Computed properties of WMoP2Cl2 (P3m1)

WMoP2Cl2 was modelled from WMoAs2Cl2 (P3m1; itself made from WSe2 by substitution) by replacing As by P.

We optimised the atoms and lattice with plane-wave PBE+D3(BJ) in GPAW, keeping the symmetry. We then ran the hybrid HSE06 (PySCF) on the result. For comparison we relaxed it with the machine-learned potential PET-OMAD-S+D3(BJ).

Computing times, on virtual CPUs of a shared server
Method | k-points | One run
PBE+D3(BJ) (GPAW) | 9×9×2 | 79 s on 2 CPUs
LAK (VASP) | 9×9×2 | not given
HSE06 (PySCF) | 5×5×1 | not given
PET-OMAD-S+D3(BJ) | n/a | under 1 s on 1 CPU
One run is the wall time to compute the 6-atom cell from scratch, at fixed geometry with those k-points, plus any analysis of its bands, orbitals and charges, which differs between methods.

The HSE06 k-mesh misses a band edge, which was reached by a step of 0.08 eV along the PBE+D3(BJ) bands. Spin-orbit coupling is left out of the properties listed below, though the crystal holds W. The formation energy's elemental references include orthorhombic P.

{"space_group": "P3m1 (No. 156)", "abc_angstrom": [3.124, 3.124, 12.36], "angles": [90, 90, 120], "sites": [["Cl", "1a", 0, 0, 0.8848], ["Cl", "1b", 0.3333, 0.6667, 0.3853], ["P", "1a", 0, 0, 0.6167], ["P", "1b", 0.3333, 0.6667, 0.1153], ["Mo", "1b", 0.3333, 0.6667, 0.7499], ["W", "1a", 0, 0, 0.248]]}

At 0 K, PET-OMAD-S+D3(BJ) finds no imaginary vibration in a supercell of 24 atoms.

Property | Method and value
Band gap (eV) | PBE+D3(BJ) gives 0.48, HSE06 gives 1.04
Formation energy (eV/atom) | PBE+D3(BJ) gives −0.389, PET-OMAD-S+D3(BJ) gives −0.417
Volume per atom (Å³) | PBE+D3(BJ) gives 17.41, PET-OMAD-S+D3(BJ) gives 16.87
Bulk modulus (GPa) | PET-OMAD-S+D3(BJ) gives 64

In PBE+D3(BJ) the gap is indirect; the valence edge is mainly W d and Mo d; the conduction edge is mainly Mo d and W d.